Relaxed structures: LaCu2Si2

Films of LaCu2Si2 with (100) faces were cut to different thicknesses. Each has the bulk's composition, and bare surfaces. Indices refer to the conventional cell of the ordered crystal (I4/mmm). The in-plane lattice was held at the bulk's, and all atoms relaxed.

The (100) surface of LaCu2Si2 (I4/mmm), 4.1 Å film, relaxed in PBEsol (VASP):
10
Lattice="4.1041 0 0 0 9.8537 0 0 0 15.0573" pbc="T T F"
Si 2.052 1.203 6.468
La 2.052 4.927 6.544
Si 2.052 8.651 6.468
Cu 0 2.368 6.686
Cu 0 7.486 6.686
Cu 2.052 2.559 8.372
Cu 2.052 7.295 8.372
La 0 0 8.513
Si 0 3.724 8.589
Si 0 6.13 8.589

The (100) surface of LaCu2Si2 (I4/mmm), 6.2 Å film, relaxed in PBEsol (VASP):
15
Lattice="4.1041 0 0 0 9.8537 0 0 0 17.1145" pbc="T T F"
Si 2.052 1.214 6.413
Si 2.052 8.64 6.413
La 2.052 4.927 6.534
Cu 0 2.36 6.662
Cu 0 7.494 6.662
La 0 0 8.557
Cu 2.052 2.45 8.557
Si 0 3.738 8.557
Si 0 6.115 8.557
Cu 2.052 7.404 8.557
Cu 0 2.36 10.452
Cu 0 7.494 10.452
La 2.052 4.927 10.581
Si 2.052 1.214 10.702
Si 2.052 8.64 10.702

The (100) surface of LaCu2Si2 (I4/mmm), 8.2 Å film, relaxed in PBEsol (VASP):
20
Lattice="4.1041 0 0 0 9.8537 0 0 0 19.1718" pbc="T T F"
Si 2.052 1.223 6.425
Si 2.052 8.63 6.425
La 2.052 4.927 6.507
Cu 0 2.349 6.657
Cu 0 7.505 6.657
Si 0 3.724 8.536
Si 0 6.129 8.536
La 0 0 8.575
Cu 2.052 2.46 8.553
Cu 2.052 7.393 8.553
Si 2.052 1.203 10.635
Cu 0 2.467 10.619
La 2.052 4.927 10.597
Cu 0 7.387 10.619
Si 2.052 8.651 10.635
Cu 2.052 2.578 12.515
Cu 2.052 7.276 12.515
La 0 0 12.664
Si 0 3.704 12.747
Si 0 6.15 12.747
